Relaxed structures: Sc6NiTe2

In Sc6NiTe2, every Ni atom was replaced by Ti, V, Fe or Co. Each began in the structure of Sc6NiTe2, and the atoms and the lattice relaxed within its symmetry.

Sc6TiTe2 (P-62m), relaxed in LDA (CP2K):
{"group": "P-62m", "cell": {"a": 7.537, "c": 3.954}, "sites": [["Sc", "3f", 0, 0.6054, 0], ["Sc", "3g", 0, 0.2404, 0.5], ["Te", "2d", "1/3", "2/3", 0.5], ["Ti", "1a", 0, 0, 0]]}

Sc6VTe2 (P-62m), relaxed in PBEsol (VASP):
{"group": "P-62m", "cell": {"a": 7.585, "c": 3.95}, "sites": [["Sc", "3f", 0, 0.6104, 0], ["Sc", "3g", 0, 0.2345, 0.5], ["Te", "2d", "1/3", "2/3", 0.5], ["V", "1a", 0, 0, 0]]}

Sc6FeTe2 (P-62m), relaxed in LDA (CP2K):
{"group": "P-62m", "cell": {"a": 7.534, "c": 3.706}, "sites": [["Fe", "1a", 0, 0, 0], ["Sc", "3f", 0, 0.6142, 0], ["Sc", "3g", 0, 0.2332, 0.5], ["Te", "2d", "1/3", "2/3", 0.5]]}

Sc6CoTe2 (P-62m), relaxed in LDA (CP2K):
{"group": "P-62m", "cell": {"a": 7.563, "c": 3.665}, "sites": [["Co", "1a", 0, 0, 0], ["Sc", "3f", 0, 0.6105, 0], ["Sc", "3g", 0, 0.235, 0.5], ["Te", "2d", "1/3", "2/3", 0.5]]}

Sc6TiTe2 (P-62m), held on the lattice of Sc6NiTe2, spin-polarized, relaxed in PBEsol (VASP):
{"group": "P-62m", "cell": {"a": 7.686, "c": 3.683}, "sites": [["Sc", "3f", 0, 0.6064, 0], ["Sc", "3g", 0, 0.2509, 0.5], ["Te", "2d", "1/3", "2/3", 0.5], ["Ti", "1a", 0, 0, 0]]}

Sc6TiTe2 (P-62m), held on the lattice of Sc6NiTe2, spin-polarized, relaxed in LDA (CP2K) (doubtful):
{"group": "P-62m", "cell": {"a": 7.591, "c": 3.643}, "sites": [["Sc", "3f", 0, 0.6061, 0], ["Sc", "3g", 0, 0.2489, 0.5], ["Te", "2d", "1/3", "2/3", 0.5], ["Ti", "1a", 0, 0, 0]]}
